BiSb3Te3 (R-3m)

The starting structure is a calculated one, made by putting other elements into a structure from the Materials Project or the Crystallography Open Database and relaxing it with the learned potential PET-OMat.

r2SCAN+D3(BJ): meta-GGA DFT (our DFT code), gave the structure
rVV10: plane-wave DFT (our DFT code), relaxed for itself
optPBE-vdW: plane-wave DFT (VASP), relaxed for itself

Computing times, on virtual CPUs of a shared AMD EPYC server
Method | k-points | One run
r2SCAN+D3(BJ) (our DFT code) | 8×8×8 | 3.3 min on 4 CPUs
r2SCAN+D3(BJ) (VASP) | 8×8×8 | not given
rVV10 (our DFT code) | 8×8×8 | 3 min on 4 CPUs
optPBE-vdW (VASP) | 8×8×8 | not given
HSE06+D3(BJ) (our DFT code) | 4×4×4 | 2.4 min on 8 CPUs
One run is the wall time to compute the 14-atom cell from scratch, at fixed geometry with those k-points, plus any analysis of its bands, orbitals and charges, which differs between methods.

optPBE-vdW is a nonlocal van der Waals functional whose exchange was fitted to molecular dimers.

The crystal is trigonal, R-3m (No. 166, hexagonal axes), with a = 4.335 Å, c = 84.771 Å. Its sites are Sb 6c (0, 0, 0.1803), 6c (0, 0, 0.2478), 6c (0, 0, 0.4686); Te 6c (0, 0, 0.1053), 6c (0, 0, 0.3156), 6c (0, 0, 0.3960); Bi 6c (0, 0, 0.0382). Bi has 6 Te at 3.05 to 3.25 Å.

Method | Formation energy (eV/atom) | Volume per atom (Å³)
r2SCAN+D3(BJ) | −0.135 | 32.84
rVV10 | −0.121 | 34.51
optPBE-vdW | −0.128 | 34.64

It has no band gap in r2SCAN+D3(BJ).